Relaxed structures: HfIr5Al4

In HfIr5Al4, every Al atom was replaced by Cd, In or Sn. Each began in the structure of HfIr5Al4, and the atoms and the lattice relaxed within its symmetry.

HfIr5Al4 (P4/mmm), relaxed in OFR2 (VASP):
{"group": "P4/mmm", "cell": {"a": 2.966, "c": 15.99}, "sites": [["Al", "2g", 0, 0, 0.2132], ["Al", "2g", 0, 0, 0.4049], ["Hf", "1a", 0, 0, 0], ["Ir", "1d", 0.5, 0.5, 0.5], ["Ir", "2h", 0.5, 0.5, 0.1193], ["Ir", "2h", 0.5, 0.5, 0.3117]]}

HfIr5Cd4 (P4/mmm), unstable to distortion according to a learned potential, relaxed in PBEsol (VASP):
{"group": "P4/mmm", "cell": {"a": 3.244, "c": 15.591}, "sites": [["Cd", "2g", 0, 0, 0.2018], ["Cd", "2g", 0, 0, 0.4], ["Hf", "1a", 0, 0, 0], ["Ir", "1d", 0.5, 0.5, 0.5], ["Ir", "2h", 0.5, 0.5, 0.0959], ["Ir", "2h", 0.5, 0.5, 0.2988]]}

HfIr5Cd4 (P4/mmm), unstable to distortion according to a learned potential, relaxed in OFR2 (VASP):
{"group": "P4/mmm", "cell": {"a": 3.245, "c": 15.633}, "sites": [["Cd", "2g", 0, 0, 0.202], ["Cd", "2g", 0, 0, 0.4], ["Hf", "1a", 0, 0, 0], ["Ir", "1d", 0.5, 0.5, 0.5], ["Ir", "2h", 0.5, 0.5, 0.0958], ["Ir", "2h", 0.5, 0.5, 0.2988]]}

HfIr5In4 (P4/mmm), relaxed in PBEsol (VASP):
{"group": "P4/mmm", "cell": {"a": 3.059, "c": 17.817}, "sites": [["Hf", "1a", 0, 0, 0], ["In", "2g", 0, 0, 0.2024], ["In", "2g", 0, 0, 0.401], ["Ir", "1d", 0.5, 0.5, 0.5], ["Ir", "2h", 0.5, 0.5, 0.0977], ["Ir", "2h", 0.5, 0.5, 0.3011]]}

HfIr5In4 (P4/mmm), relaxed in OFR2 (VASP):
{"group": "P4/mmm", "cell": {"a": 3.063, "c": 17.807}, "sites": [["Hf", "1a", 0, 0, 0], ["In", "2g", 0, 0, 0.2024], ["In", "2g", 0, 0, 0.401], ["Ir", "1d", 0.5, 0.5, 0.5], ["Ir", "2h", 0.5, 0.5, 0.0975], ["Ir", "2h", 0.5, 0.5, 0.301]]}

HfIr5Sn4 (P4/mmm), relaxed in PBEsol (VASP):
{"group": "P4/mmm", "cell": {"a": 3.052, "c": 18.292}, "sites": [["Hf", "1a", 0, 0, 0], ["Ir", "1d", 0.5, 0.5, 0.5], ["Ir", "2h", 0.5, 0.5, 0.0989], ["Ir", "2h", 0.5, 0.5, 0.3004], ["Sn", "2g", 0, 0, 0.2], ["Sn", "2g", 0, 0, 0.3997]]}

HfIr5Sn4 (P4/mmm), relaxed in OFR2 (VASP):
{"group": "P4/mmm", "cell": {"a": 3.053, "c": 18.312}, "sites": [["Hf", "1a", 0, 0, 0], ["Ir", "1d", 0.5, 0.5, 0.5], ["Ir", "2h", 0.5, 0.5, 0.0986], ["Ir", "2h", 0.5, 0.5, 0.3003], ["Sn", "2g", 0, 0, 0.1999], ["Sn", "2g", 0, 0, 0.3996]]}

HfIr5Sn4 (P4/mmm), held on the lattice of HfIr5Al4, relaxed in r2SCAN (VASP):
{"group": "P4/mmm", "cell": {"a": 2.974, "c": 16.004}, "sites": [["Hf", "1a", 0, 0, 0], ["Ir", "1d", 0.5, 0.5, 0.5], ["Ir", "2h", 0.5, 0.5, 0.1039], ["Ir", "2h", 0.5, 0.5, 0.3008], ["Sn", "2g", 0, 0, 0.2022], ["Sn", "2g", 0, 0, 0.4005]]}

HfIr5Sn4 (P4/mmm), held on the lattice of HfIr5Al4, relaxed in PBEsol (VASP):
{"group": "P4/mmm", "cell": {"a": 2.965, "c": 15.998}, "sites": [["Hf", "1a", 0, 0, 0], ["Ir", "1d", 0.5, 0.5, 0.5], ["Ir", "2h", 0.5, 0.5, 0.1037], ["Ir", "2h", 0.5, 0.5, 0.3008], ["Sn", "2g", 0, 0, 0.2019], ["Sn", "2g", 0, 0, 0.4005]]}

HfIr5Sn4 (P4/mmm), held on the lattice of HfIr5Al4, relaxed in OFR2 (VASP):
{"group": "P4/mmm", "cell": {"a": 2.966, "c": 15.99}, "sites": [["Hf", "1a", 0, 0, 0], ["Ir", "1d", 0.5, 0.5, 0.5], ["Ir", "2h", 0.5, 0.5, 0.1037], ["Ir", "2h", 0.5, 0.5, 0.3008], ["Sn", "2g", 0, 0, 0.202], ["Sn", "2g", 0, 0, 0.4005]]}
